Relaxed structures: PdNi5Al6

Films of PdNi5Al6 with (001) faces were cut to different thicknesses. Each has the bulk's composition, and bare surfaces. Indices refer to the conventional cell of the ordered crystal (C2/m). On the cubic axes of the simpler crystal in which Ni and Pd aren't told apart, (001) is of the type {110}. The in-plane lattice was held at the bulk's, and all atoms relaxed.

PdNi5Al6 (C2/m), relaxed in PBEsol (Quantum ESPRESSO):
{"group": "C2/m", "cell": {"a": 8.211, "b": 5.783, "c": 6.469, "beta": 108.27}, "sites": [["Al", "4e", 0.25, 0.25, 0], ["Al", "8j", 0.0857, 0.2569, 0.3417], ["Ni", "2b", 0, 0.5, 0], ["Ni", "4i", 0.165, 0, 0.6653], ["Ni", "4i", 0.1685, 0.5, 0.6725], ["Pd", "2a", 0, 0, 0]]}

The (001) surface of PdNi5Al6 (C2/m), 6.1 Å film, relaxed in PBEsol (Quantum ESPRESSO):
12
Lattice="5.0213 0.0006 0 -1.6927 4.7274 0 0 0 17.1996" pbc="T T F"
Al -0.808 2.376 6.425
Al 0.819 4.687 6.425
Ni 1.681 2.352 6.671
Ni -1.669 4.711 6.671
Al 0.852 1.168 8.6
Pd 3.363 1.168 8.6
Ni 0.006 3.532 8.6
Al 2.517 3.532 8.6
Ni 1.681 2.352 10.529
Ni -1.669 4.711 10.529
Al -0.808 2.376 10.775
Al 0.819 4.687 10.775

The (001) surface of PdNi5Al6 (C2/m), 12.3 Å film, relaxed in PBEsol (Quantum ESPRESSO):
24
Lattice="5.0213 0.0006 0 -1.6927 4.7274 0 0 0 23.3444" pbc="T T F"
Al -0.803 2.377 6.434
Al 0.82 4.682 6.434
Ni 1.685 2.349 6.66
Ni -1.668 4.71 6.661
Al 0.858 1.169 8.587
Pd 3.367 1.165 8.62
Ni 0.009 3.53 8.637
Al 2.518 3.526 8.587
Ni 1.696 2.342 10.633
Ni -1.668 4.71 10.599
Al -0.797 2.373 10.709
Al 0.826 4.679 10.709
Al 0.844 1.13 12.635
Al 2.549 3.553 12.635
Ni 3.372 1.162 12.711
Ni 0.021 3.521 12.746
Pd 1.701 2.338 14.724
Ni -1.655 4.701 14.707
Al -0.812 2.334 14.757
Al 0.857 4.705 14.757
Ni 3.382 1.155 16.685
Ni 0.021 3.521 16.683
Al 0.849 1.126 16.91
Al 2.555 3.549 16.91

The (001) surface of PdNi5Al6 (C2/m), 18.4 Å film, relaxed in PBEsol (Quantum ESPRESSO):
36
Lattice="5.0213 0.0006 0 -1.6927 4.7274 0 0 0 29.4893" pbc="T T F"
Al -0.802 2.377 6.442
Al 0.821 4.681 6.442
Ni 1.686 2.348 6.665
Ni -1.667 4.71 6.664
Al 0.859 1.168 8.59
Pd 3.368 1.165 8.627
Ni 0.01 3.529 8.646
Al 2.519 3.525 8.59
Ni 1.697 2.341 10.644
Ni -1.666 4.709 10.604
Al -0.796 2.372 10.708
Al 0.827 4.677 10.708
Al 0.843 1.127 12.643
Al 2.552 3.554 12.643
Ni 3.371 1.162 12.696
Ni 0.025 3.518 12.735
Al -0.806 2.335 14.745
Pd 1.705 2.336 14.745
Ni -1.652 4.699 14.745
Al 0.858 4.699 14.745
Al 0.857 1.117 16.847
Ni 3.384 1.153 16.754
Ni 0.038 3.509 16.794
Al 2.566 3.545 16.847
Al -0.816 2.299 18.781
Ni 1.712 2.331 18.846
Al 0.889 4.721 18.781
Ni -1.639 4.689 18.885
Ni 3.399 1.142 20.843
Al 0.891 1.146 20.899
Pd 0.041 3.507 20.863
Al 2.55 3.503 20.899
Ni 1.723 2.323 22.824
Ni -1.637 4.688 22.825
Al -0.811 2.294 23.048
Al 0.896 4.718 23.048
